Relaxed structures: CaYPS

In CaYPS, every P atom was replaced by As or Sb. Each began in the structure of CaYPS, and the atoms and the lattice relaxed within its symmetry.

CaYAsS (R3m), relaxed in LDA (SIESTA):
{"group": "R3m", "cell": {"a": 4.004, "c": 19.624}, "sites": [["As", "3a", 0, 0, 0.7513], ["Ca", "3a", 0, 0, 0.9978], ["S", "3a", 0, 0, 0.2456], ["Y", "3a", 0, 0, 0.4972]]}

CaYSbS (R3m), relaxed in LDA (SIESTA):
{"group": "R3m", "cell": {"a": 4.111, "c": 20.424}, "sites": [["Ca", "3a", 0, 0, 0.008], ["S", "3a", 0, 0, 0.7548], ["Sb", "3a", 0, 0, 0.2497], ["Y", "3a", 0, 0, 0.4956]]}

CaYAsS (R3m), held on the lattice of CaYPS, relaxed in LDA (SIESTA):
{"group": "R3m", "cell": {"a": 3.948, "c": 19.436}, "sites": [["As", "3a", 0, 0, 0.7507], ["Ca", "3a", 0, 0, 0.9975], ["S", "3a", 0, 0, 0.2461], ["Y", "3a", 0, 0, 0.4976]]}
